Relaxed structures: SnSi7

In SnSi7, every Sn atom was replaced by C or Ge. Each began in the structure of SnSi7, and the atoms and the lattice relaxed within its symmetry.

SnSi7 (R3), relaxed in r2SCAN (VASP):
{"group": "R3", "cell": {"a": 9.696, "c": 5.812}, "sites": [["Si", "3a", 0, 0, 0.7368], ["Si", "9b", 0.0279, 0.2635, 0.7701], ["Si", "9b", 0.0915, 0.7084, 0.8886], ["Sn", "3a", 0, 0, 0.2871]]}

SnSi7 (R3), relaxed in vdW-DF2 (VASP):
{"group": "R3", "cell": {"a": 10.002, "c": 6.005}, "sites": [["Si", "3a", 0, 0, 0.7278], ["Si", "9b", 0.0317, 0.2658, 0.7746], ["Si", "9b", 0.0909, 0.7084, 0.8861], ["Sn", "3a", 0, 0, 0.2901]]}

CSi7 (R3), relaxed in r2SCAN (VASP):
{"group": "R3", "cell": {"a": 8.827, "c": 5.643}, "sites": [["C", "3a", 0, 0, 0.314], ["Si", "3a", 0, 0, 0.6511], ["Si", "9b", 0.0405, 0.2703, 0.7537], ["Si", "9b", 0.1186, 0.685, 0.9246]]}

GeSi7 (R3), relaxed in r2SCAN (VASP):
{"group": "R3", "cell": {"a": 9.447, "c": 5.779}, "sites": [["Ge", "3a", 0, 0, 0.2964], ["Si", "3a", 0, 0, 0.7069], ["Si", "9b", 0.0306, 0.2651, 0.7678], ["Si", "9b", 0.0979, 0.7016, 0.8977]]}

GeSi7 (R3), relaxed in vdW-DF2 (VASP):
{"group": "R3", "cell": {"a": 9.748, "c": 5.943}, "sites": [["Ge", "3a", 0, 0, 0.2983], ["Si", "3a", 0, 0, 0.7051], ["Si", "9b", 0.0333, 0.2665, 0.7697], ["Si", "9b", 0.0976, 0.704, 0.8958]]}

GeSi7 (R3), held on the lattice of SnSi7, relaxed in r2SCAN (VASP):
{"group": "R3", "cell": {"a": 9.701, "c": 5.804}, "sites": [["Ge", "3a", 0, 0, 0.2959], ["Si", "3a", 0, 0, 0.7066], ["Si", "9b", 0.0334, 0.2661, 0.7681], ["Si", "9b", 0.0992, 0.7038, 0.8977]]}

GeSi7 (R3), held on the lattice of SnSi7, relaxed in PBEsol (VASP):
{"group": "R3", "cell": {"a": 9.643, "c": 5.752}, "sites": [["Ge", "3a", 0, 0, 0.2924], ["Si", "3a", 0, 0, 0.7113], ["Si", "9b", 0.0311, 0.2647, 0.7664], ["Si", "9b", 0.0989, 0.7029, 0.8991]]}
